Relaxed structures: VHf2TaC4

In VHf2TaC4, one Hf atom in 8 was replaced by Ti, Zr or Nb. All runs used one cell of 32 atoms, in which the atoms and the lattice relaxed.

VHf2TaC4 (R-3m), relaxed in PBEsol:
{"group": "R-3m", "cell": {"a": 3.149, "c": 30.692}, "sites": [["C", "6c", 0, 0, 0.1255], ["C", "6c", 0, 0, 0.3702], ["Hf", "6c", 0, 0, 0.2533], ["Ta", "3b", 0, 0, 0.5], ["V", "3a", 0, 0, 0]]}

VHf2TaC4 (R-3m), relaxed in r2SCAN+SOC:
{"group": "R-3m", "cell": {"a": 3.169, "c": 30.87}, "sites": [["C", "6c", 0, 0, 0.1257], ["C", "6c", 0, 0, 0.3705], ["Hf", "6c", 0, 0, 0.2534], ["Ta", "3b", 0, 0, 0.5], ["V", "3a", 0, 0, 0]]}

VHf2TaC4 (R-3m), relaxed in HSE06:
{"group": "R-3m", "cell": {"a": 3.16, "c": 30.791}, "sites": [["C", "6c", 0, 0, 0.1257], ["C", "6c", 0, 0, 0.37], ["Hf", "6c", 0, 0, 0.2536], ["Ta", "3b", 0, 0, 0.5], ["V", "3a", 0, 0, 0]]}

Ti substituting for Hf in VHf2TaC4 (R-3m), 1 in 8, relaxed in r2SCAN:
{"group": "R3m", "cell": {"a": 6.317, "c": 30.761}, "sites": [["C", "3a", 0, 0, 0.1253], ["C", "3a", 0, 0, 0.3705], ["C", "3a", 0, 0, 0.6296], ["C", "3a", 0, 0, 0.8741], ["C", "9b", 0.0024, 0.5012, 0.6299], ["C", "9b", 0.0094, 0.5047, 0.3715], ["C", "9b", 0.1669, 0.3338, 0.2074], ["C", "9b", 0.1688, 0.3376, 0.4582], ["Hf", "3a", 0, 0, 0.2539], ["Hf", "9b", 0.1667, 0.3334, 0.5865], ["Hf", "9b", 0.1668, 0.3337, 0.0799], ["Ta", "3a", 0, 0, 0.4996], ["Ta", "9b", 0.0011, 0.5005, 0.4993], ["Ti", "3a", 0, 0, 0.7467], ["V", "3a", 0, 0, 0.9996], ["V", "9b", 0.1704, 0.3408, 0.3342]]}

Ti substituting for Hf in VHf2TaC4 (R-3m), 1 in 8, relaxed in PBEsol:
{"group": "R3m", "cell": {"a": 6.274, "c": 30.568}, "sites": [["C", "3a", 0, 0, 0.1252], ["C", "3a", 0, 0, 0.3701], ["C", "3a", 0, 0, 0.6299], ["C", "3a", 0, 0, 0.8742], ["C", "9b", 0.002, 0.501, 0.6302], ["C", "9b", 0.0092, 0.5046, 0.3712], ["C", "9b", 0.1669, 0.3338, 0.2075], ["C", "9b", 0.1691, 0.3381, 0.4579], ["Hf", "3a", 0, 0, 0.2538], ["Hf", "9b", 0.1667, 0.3335, 0.5865], ["Hf", "9b", 0.1668, 0.3336, 0.0799], ["Ta", "3a", 0, 0, 0.4994], ["Ta", "9b", 0.001, 0.5005, 0.4994], ["Ti", "3a", 0, 0, 0.7468], ["V", "3a", 0, 0, 0.9999], ["V", "9b", 0.1701, 0.3402, 0.3342]]}

Ti substituting for Hf in VHf2TaC4 (R-3m), 1 in 8, relaxed in HSE06:
{"group": "R3m", "cell": {"a": 6.295, "c": 30.655}, "sites": [["C", "3a", 0, 0, 0.126], ["C", "3a", 0, 0, 0.3699], ["C", "3a", 0, 0, 0.6301], ["C", "3a", 0, 0, 0.8747], ["C", "9b", 0.0006, 0.5003, 0.126], ["C", "9b", 0.005, 0.5025, 0.8753], ["C", "9b", 0.168, 0.3361, 0.7029], ["C", "9b", 0.1721, 0.3443, 0.9622], ["Hf", "3a", 0, 0, 0.7459], ["Hf", "9b", 0.0001, 0.5001, 0.7466], ["Hf", "9b", 0.0004, 0.5002, 0.2537], ["Ta", "3a", 0, 0, 0.5005], ["Ta", "9b", 0.1671, 0.3343, 0.834], ["Ti", "3a", 0, 0, 0.2534], ["V", "3a", 0, 0, 0.0004], ["V", "9b", 0.0079, 0.5039, 0.9991]]}

Zr substituting for Hf in VHf2TaC4 (R-3m), 1 in 8, relaxed in r2SCAN:
{"group": "R3m", "cell": {"a": 6.347, "c": 30.914}, "sites": [["C", "3a", 0, 0, 0.1257], ["C", "3a", 0, 0, 0.3705], ["C", "3a", 0, 0, 0.6295], ["C", "3a", 0, 0, 0.8742], ["C", "9b", 0.0007, 0.5004, 0.3706], ["C", "9b", 0.0031, 0.5015, 0.6299], ["C", "9b", 0.1668, 0.3335, 0.459], ["C", "9b", 0.1675, 0.3351, 0.2073], ["Hf", "3a", 0, 0, 0.7467], ["Hf", "9b", 0, 0.5, 0.7465], ["Hf", "9b", 0.0001, 0.5, 0.2533], ["Ta", "3a", 0, 0, 0.4998], ["Ta", "9b", 0.1667, 0.3334, 0.8333], ["V", "3a", 0, 0, 0.9998], ["V", "9b", 0.1674, 0.3349, 0.3335], ["Zr", "3a", 0, 0, 0.2537]]}

Zr substituting for Hf in VHf2TaC4 (R-3m), 1 in 8, relaxed in PBEsol:
{"group": "R3m", "cell": {"a": 6.304, "c": 30.718}, "sites": [["C", "3a", 0, 0, 0.1255], ["C", "3a", 0, 0, 0.3701], ["C", "3a", 0, 0, 0.6298], ["C", "3a", 0, 0, 0.8744], ["C", "9b", 0.0005, 0.5002, 0.3703], ["C", "9b", 0.0026, 0.5013, 0.6302], ["C", "9b", 0.1667, 0.3335, 0.4588], ["C", "9b", 0.1674, 0.3349, 0.2075], ["Hf", "3a", 0, 0, 0.7467], ["Hf", "9b", 0, 0.5, 0.7466], ["Hf", "9b", 0, 0.5, 0.2533], ["Ta", "3a", 0, 0, 0.4998], ["Ta", "9b", 0.1667, 0.3334, 0.8333], ["V", "3a", 0, 0, 0.9999], ["V", "9b", 0.1672, 0.3345, 0.3334], ["Zr", "3a", 0, 0, 0.2536]]}

Zr substituting for Hf in VHf2TaC4 (R-3m), 1 in 8, relaxed in HSE06:
{"group": "R3m", "cell": {"a": 6.325, "c": 30.81}, "sites": [["C", "3a", 0, 0, 0.1258], ["C", "3a", 0, 0, 0.37], ["C", "3a", 0, 0, 0.63], ["C", "3a", 0, 0, 0.8743], ["C", "9b", 0.0001, 0.5001, 0.8744], ["C", "9b", 0.0012, 0.5006, 0.126], ["C", "9b", 0.1669, 0.3338, 0.9633], ["C", "9b", 0.1678, 0.3356, 0.703], ["Hf", "3a", 0, 0, 0.2535], ["Hf", "9b", 0.1667, 0.3333, 0.587], ["Hf", "9b", 0.1667, 0.3334, 0.0798], ["Ta", "3a", 0, 0, 0.5002], ["Ta", "9b", 0.0001, 0.5001, 0.5], ["V", "3a", 0, 0, 0.0001], ["V", "9b", 0.001, 0.5005, 0.9999], ["Zr", "3a", 0, 0, 0.7462]]}

Nb substituting for Hf in VHf2TaC4 (R-3m), 1 in 8, relaxed in r2SCAN:
{"group": "R3m", "cell": {"a": 6.329, "c": 30.803}, "sites": [["C", "3a", 0, 0, 0.1258], ["C", "3a", 0, 0, 0.3704], ["C", "3a", 0, 0, 0.6294], ["C", "3a", 0, 0, 0.8746], ["C", "9b", 0.0003, 0.5001, 0.1258], ["C", "9b", 0.0022, 0.5011, 0.8749], ["C", "9b", 0.1671, 0.3341, 0.7036], ["C", "9b", 0.1688, 0.3377, 0.9624], ["Hf", "3a", 0, 0, 0.7464], ["Hf", "9b", 0.0003, 0.5001, 0.7468], ["Hf", "9b", 0.0007, 0.5003, 0.2532], ["Nb", "3a", 0, 0, 0.254], ["Ta", "3a", 0, 0, 0.5004], ["Ta", "9b", 0.1669, 0.3337, 0.8336], ["V", "3a", 0, 0, 0.9994], ["V", "9b", 0.0037, 0.5019, 0.9996]]}

Nb substituting for Hf in VHf2TaC4 (R-3m), 1 in 8, relaxed in PBEsol:
{"group": "R3m", "cell": {"a": 6.288, "c": 30.601}, "sites": [["C", "3a", 0, 0, 0.1257], ["C", "3a", 0, 0, 0.3701], ["C", "3a", 0, 0, 0.6298], ["C", "3a", 0, 0, 0.8747], ["C", "9b", 0.0003, 0.5001, 0.1257], ["C", "9b", 0.0026, 0.5013, 0.8751], ["C", "9b", 0.1671, 0.3341, 0.7032], ["C", "9b", 0.1688, 0.3376, 0.9627], ["Hf", "3a", 0, 0, 0.7465], ["Hf", "9b", 0.0003, 0.5001, 0.7468], ["Hf", "9b", 0.0005, 0.5003, 0.2532], ["Nb", "3a", 0, 0, 0.2537], ["Ta", "3a", 0, 0, 0.5005], ["Ta", "9b", 0.1668, 0.3336, 0.8336], ["V", "3a", 0, 0, 0.9994], ["V", "9b", 0.0039, 0.502, 0.9996]]}

Nb substituting for Hf in VHf2TaC4 (R-3m), 1 in 8, relaxed in r2SCAN+SOC:
{"group": "R3m", "cell": {"a": 6.326, "c": 30.79}, "sites": [["C", "3a", 0, 0, 0.1258], ["C", "3a", 0, 0, 0.3704], ["C", "3a", 0, 0, 0.6294], ["C", "3a", 0, 0, 0.8746], ["C", "9b", 0.0003, 0.5001, 0.1258], ["C", "9b", 0.0022, 0.5011, 0.8749], ["C", "9b", 0.1671, 0.3341, 0.7037], ["C", "9b", 0.1688, 0.3375, 0.9624], ["Hf", "3a", 0, 0, 0.7465], ["Hf", "9b", 0.0003, 0.5001, 0.7468], ["Hf", "9b", 0.0007, 0.5003, 0.2532], ["Nb", "3a", 0, 0, 0.254], ["Ta", "3a", 0, 0, 0.5004], ["Ta", "9b", 0.1669, 0.3337, 0.8336], ["V", "3a", 0, 0, 0.9994], ["V", "9b", 0.0037, 0.5018, 0.9996]]}

Nb substituting for Hf in VHf2TaC4 (R-3m), 1 in 8, relaxed in HSE06:
{"group": "R3m", "cell": {"a": 6.306, "c": 30.702}, "sites": [["C", "3a", 0, 0, 0.1258], ["C", "3a", 0, 0, 0.3699], ["C", "3a", 0, 0, 0.6299], ["C", "3a", 0, 0, 0.8746], ["C", "9b", 0.0003, 0.5002, 0.1258], ["C", "9b", 0.0029, 0.5014, 0.875], ["C", "9b", 0.1672, 0.3345, 0.703], ["C", "9b", 0.1693, 0.3385, 0.9628], ["Hf", "3a", 0, 0, 0.7462], ["Hf", "9b", 0.0003, 0.5001, 0.7466], ["Hf", "9b", 0.0007, 0.5003, 0.2534], ["Nb", "3a", 0, 0, 0.2541], ["Ta", "3a", 0, 0, 0.5005], ["Ta", "9b", 0.1669, 0.3337, 0.8337], ["V", "3a", 0, 0, 0.9994], ["V", "9b", 0.0044, 0.5022, 0.9995]]}
